In2NiAg (F-43m)

In2NiAg was modelled from Cu2NiSn (F-43m; itself made from Cu3Sn by substitution) by replacing Sn by Ag, then replacing Cu by In.

Our DFT code relaxed the cell in PBE, with our DFT code's soft PAW datasets, plane waves to 420 eV, Gaussian smearing of 0.1 eV. A copy was also relaxed with the machine-learned potential PET-OMat-S and r2SCAN (our DFT code).

Computing times, on virtual CPUs of a shared Intel Xeon (Granite Rapids) server
Method | k-points | One run
PBE (our DFT code) | 10×10×10 | 35 s on 1 CPU
r2SCAN (our DFT code) | 10×10×10 | 26 s on 1 CPU
PET-OMat-S | n/a | under 1 s on 1 CPU
One run is the wall time to compute the 4-atom cell from scratch, at fixed geometry with those k-points, plus any analysis of its bands, orbitals and charges, which differs between methods.

A machine-learned potential finds that this structure, once disturbed, distorts and gains at least 227 meV per atom. The density of states is a broadened average over interpolated bands, and can be 20% or more from the value at the Fermi level itself. The properties listed below are for a state with no moment on Ni. The Fermi velocity is from interpolated bands, which at times puts it 10 to 20% too low.

Property | PBE | PET-OMat-S | r2SCAN
Formation energy (eV/atom) | 0.202 | 0.197 | 0.205
Volume per atom (Å³) | 18.74 | 18.58 | 17.94
Density of states at E_F (states/eV per atom) | 0.39 | n/a | 0.32
Highest phonon at Γ (cm⁻¹) | 141 | 143 | 151
Mean Fermi velocity (10⁵ m/s) | 6.9 | n/a | 8.7

It has no band gap in PBE.

At 0 K, PBE finds it unstable against strain, though PBE in the program VASP finds no imaginary vibration at the zone centre. In PBE it is unstable against its elements.

The crystal is cubic (F-43m). Its primitive cell in JSON:
{"lattice_angstrom": [[0.0, 3.3464, 3.3464], [3.3464, 0.0, 3.3464], [3.3464, 3.3464, 0.0]], "species": ["Ni", "In", "In", "Ag"], "fractional": [[0.25, 0.25, 0.25], [0.5, 0.5, 0.5], [0.75, 0.75, 0.75], [0.0, 0.0, 0.0]]}